Crystal record: CdAl2Te4 (I422)

CdAl2Te4 was modelled from CaAl2Te4 (I422) by replacing Ca by Cd.

We optimised the atoms and lattice with plane-wave r2SCAN in our DFT code, keeping the symmetry. We then ran all-electron LDA (Elk) on the result. For comparison we relaxed it with PBEsol (our DFT code) and the machine-learned potential PET-OMAD-S.

Computing times, on virtual CPUs of a shared Intel Xeon server
Method | k-points | One run
r2SCAN (our DFT code) | 7×7×7 | 3 min on 1 CPU
r2SCAN (GPAW) | 7×7×7 | not given
PBEsol (our DFT code) | 7×7×7 | 1.9 min on 1 CPU
LDA (Elk) | 7×7×7 | not given
rSCAN (GPAW) | 7×7×7 | not given
HSE06 (our DFT code) | 4×4×4 | 2.3 min on 2 CPUs
PET-OMAD-S | n/a | under 1 s on 1 CPU
One run is the wall time to compute the 7-atom cell from scratch, at fixed geometry with those k-points, plus any analysis of its bands, orbitals and charges, which differs between methods.

A machine-learned potential finds that this structure, once disturbed, distorts and gains at least 121 meV per atom. The density of states is a broadened average over interpolated bands, and can be 20% or more from the value at the Fermi level itself.

The crystal is tetragonal (I422). Its primitive cell in fractional coordinates:
a, b, c = 6.612, 6.612, 6.612 Å; α, β, γ = 104.88°, 104.88°, 119.1°
Al 0.5 0 0.5
Al 0 0.5 0.5
Cd 0 0 0
Te 0.928 0.428 0.8559
Te 0.428 0.572 0.5
Te 0.572 0.072 0.1441
Te 0.072 0.928 0.5

Method | Formation energy (eV/atom) | Volume per atom (Å³) | Density of states at E_F (states/eV per atom) | Highest phonon at Γ (cm⁻¹)
r2SCAN | −0.367 | 31.10 | 0.16 | n/a
PBEsol | −0.235 | 29.16 | 0.22 | 332
PET-OMAD-S | −0.244 | 28.99 | n/a | 328
LDA | n/a | n/a | 0.24 | n/a

It has no band gap in r2SCAN, and the states at the Fermi level are mainly Te p.

A sample of this composition has been made, with a cell that fits I-4 (quoted by Anonymous, 2026).

At 0 K, PBEsol finds it unstable, with imaginary vibration at the zone centre (down to 53i cm⁻¹).